Relaxed structures: ZnTeO4

Biaxial strain was applied to ZnTeO4 in the (010) plane. Positive strain is tensile. The atoms and the rest of the lattice relaxed, so that the only stress is the imposed one.

ZnTeO4 (P2/c), relaxed in r2SCAN+D3(BJ)-ATM+SOC:
{"group": "P2/c", "cell": {"a": 4.687, "b": 5.643, "c": 5.033, "beta": 93.95}, "sites": [["O", "4g", 0.2406, 0.1228, 0.092], ["O", "4g", 0.281, 0.3963, 0.5631], ["Te", "2f", 0.5, 0.3355, 0.25], ["Zn", "2e", 0, 0.1548, 0.75]]}

ZnTeO4 (P2/c), +1.2% biaxial strain in the (010) plane, relaxed in HSE06:
{"group": "P2/c", "cell": {"a": 4.778, "b": 5.614, "c": 5.097, "beta": 94.66}, "sites": [["O", "4g", 0.2413, 0.1272, 0.0946], ["O", "4g", 0.2885, 0.3949, 0.5597], ["Te", "2f", 0.5, 0.3393, 0.25], ["Zn", "2e", 0, 0.1503, 0.75]]}

ZnTeO4 (P2/c), +1.2% biaxial strain in the (010) plane, relaxed in PBEsol:
{"group": "P2/c", "cell": {"a": 4.757, "b": 5.602, "c": 5.116, "beta": 94.23}, "sites": [["O", "4g", 0.2394, 0.1203, 0.0912], ["O", "4g", 0.2819, 0.3946, 0.5618], ["Te", "2f", 0.5, 0.3351, 0.25], ["Zn", "2e", 0, 0.1544, 0.75]]}

ZnTeO4 (P2/c), +1.2% biaxial strain in the (010) plane, relaxed in r2SCAN:
{"group": "P2/c", "cell": {"a": 4.758, "b": 5.598, "c": 5.103, "beta": 94.15}, "sites": [["O", "4g", 0.2404, 0.1232, 0.0929], ["O", "4g", 0.2846, 0.3945, 0.5618], ["Te", "2f", 0.5, 0.3362, 0.25], ["Zn", "2e", 0, 0.1531, 0.75]]}

ZnTeO4 (P2/c), +1.2% biaxial strain in the (010) plane, relaxed in r2SCAN+D3(BJ)-ATM+SOC:
{"group": "P2/c", "cell": {"a": 4.743, "b": 5.581, "c": 5.093, "beta": 93.95}, "sites": [["O", "4g", 0.2403, 0.1225, 0.0929], ["O", "4g", 0.2838, 0.3946, 0.5625], ["Te", "2f", 0.5, 0.3355, 0.25], ["Zn", "2e", 0, 0.154, 0.75]]}

ZnTeO4 (P2/c), +2.4% biaxial strain in the (010) plane, relaxed in HSE06:
{"group": "P2/c", "cell": {"a": 4.834, "b": 5.557, "c": 5.158, "beta": 94.66}, "sites": [["O", "4g", 0.2412, 0.1271, 0.0958], ["O", "4g", 0.2915, 0.3931, 0.5591], ["Te", "2f", 0.5, 0.3397, 0.25], ["Zn", "2e", 0, 0.1481, 0.75]]}

ZnTeO4 (P2/c), +2.4% biaxial strain in the (010) plane, relaxed in PBEsol:
{"group": "P2/c", "cell": {"a": 4.813, "b": 5.545, "c": 5.176, "beta": 94.23}, "sites": [["O", "4g", 0.2391, 0.1202, 0.0923], ["O", "4g", 0.2848, 0.3928, 0.5613], ["Te", "2f", 0.5, 0.3354, 0.25], ["Zn", "2e", 0, 0.1527, 0.75]]}

ZnTeO4 (P2/c), +2.4% biaxial strain in the (010) plane, relaxed in r2SCAN:
{"group": "P2/c", "cell": {"a": 4.814, "b": 5.541, "c": 5.163, "beta": 94.15}, "sites": [["O", "4g", 0.2402, 0.1231, 0.0941], ["O", "4g", 0.2875, 0.3928, 0.5613], ["Te", "2f", 0.5, 0.3365, 0.25], ["Zn", "2e", 0, 0.1515, 0.75]]}

ZnTeO4 (P2/c), +2.4% biaxial strain in the (010) plane, relaxed in r2SCAN+D3(BJ)-ATM+SOC:
{"group": "P2/c", "cell": {"a": 4.8, "b": 5.525, "c": 5.153, "beta": 93.95}, "sites": [["O", "4g", 0.2401, 0.1223, 0.094], ["O", "4g", 0.2866, 0.3929, 0.5619], ["Te", "2f", 0.5, 0.3358, 0.25], ["Zn", "2e", 0, 0.1526, 0.75]]}

ZnTeO4 (P2/c), +3.6% biaxial strain in the (010) plane, relaxed in HSE06:
{"group": "P2/c", "cell": {"a": 4.891, "b": 5.505, "c": 5.218, "beta": 94.66}, "sites": [["O", "4g", 0.2412, 0.1272, 0.0973], ["O", "4g", 0.2945, 0.3912, 0.5586], ["Te", "2f", 0.5, 0.3403, 0.25], ["Zn", "2e", 0, 0.1453, 0.75]]}

ZnTeO4 (P2/c), +3.6% biaxial strain in the (010) plane, relaxed in PBEsol:
{"group": "P2/c", "cell": {"a": 4.87, "b": 5.493, "c": 5.237, "beta": 94.23}, "sites": [["O", "4g", 0.2389, 0.1202, 0.0937], ["O", "4g", 0.2877, 0.391, 0.5608], ["Te", "2f", 0.5, 0.3359, 0.25], ["Zn", "2e", 0, 0.1505, 0.75]]}

ZnTeO4 (P2/c), +3.6% biaxial strain in the (010) plane, relaxed in r2SCAN:
{"group": "P2/c", "cell": {"a": 4.871, "b": 5.491, "c": 5.224, "beta": 94.15}, "sites": [["O", "4g", 0.2401, 0.1231, 0.0957], ["O", "4g", 0.2904, 0.391, 0.5608], ["Te", "2f", 0.5, 0.337, 0.25], ["Zn", "2e", 0, 0.1494, 0.75]]}

ZnTeO4 (P2/c), +3.6% biaxial strain in the (010) plane, relaxed in r2SCAN+D3(BJ)-ATM+SOC:
{"group": "P2/c", "cell": {"a": 4.856, "b": 5.473, "c": 5.214, "beta": 93.95}, "sites": [["O", "4g", 0.2401, 0.1223, 0.0955], ["O", "4g", 0.2895, 0.3912, 0.5614], ["Te", "2f", 0.5, 0.3363, 0.25], ["Zn", "2e", 0, 0.1508, 0.75]]}

ZnTeO4 (P2/c), +3.6% biaxial strain in the (010) plane, other dimensions held, relaxed in HSE06:
{"group": "P2/c", "cell": {"a": 4.891, "b": 5.676, "c": 5.218, "beta": 94.66}, "sites": [["O", "4g", 0.2414, 0.1328, 0.098], ["O", "4g", 0.295, 0.3929, 0.5582], ["Te", "2f", 0.5, 0.3433, 0.25], ["Zn", "2e", 0, 0.1398, 0.75]]}

ZnTeO4 (P2/c), +3.6% biaxial strain in the (010) plane, other dimensions held, relaxed in PBEsol:
{"group": "P2/c", "cell": {"a": 4.87, "b": 5.667, "c": 5.237, "beta": 94.23}, "sites": [["O", "4g", 0.2391, 0.1259, 0.0946], ["O", "4g", 0.2883, 0.3922, 0.5605], ["Te", "2f", 0.5, 0.3391, 0.25], ["Zn", "2e", 0, 0.1444, 0.75]]}

ZnTeO4 (P2/c), +3.6% biaxial strain in the (010) plane, other dimensions held, relaxed in r2SCAN:
{"group": "P2/c", "cell": {"a": 4.871, "b": 5.661, "c": 5.224, "beta": 94.15}, "sites": [["O", "4g", 0.2403, 0.1285, 0.0964], ["O", "4g", 0.2908, 0.3924, 0.5605], ["Te", "2f", 0.5, 0.3399, 0.25], ["Zn", "2e", 0, 0.144, 0.75]]}

ZnTeO4 (P2/c), +3.6% biaxial strain in the (010) plane, other dimensions held, relaxed in r2SCAN+D3(BJ)-ATM+SOC:
{"group": "P2/c", "cell": {"a": 4.856, "b": 5.643, "c": 5.214, "beta": 93.95}, "sites": [["O", "4g", 0.2403, 0.1277, 0.0963], ["O", "4g", 0.29, 0.3924, 0.5613], ["Te", "2f", 0.5, 0.3392, 0.25], ["Zn", "2e", 0, 0.1454, 0.75]]}
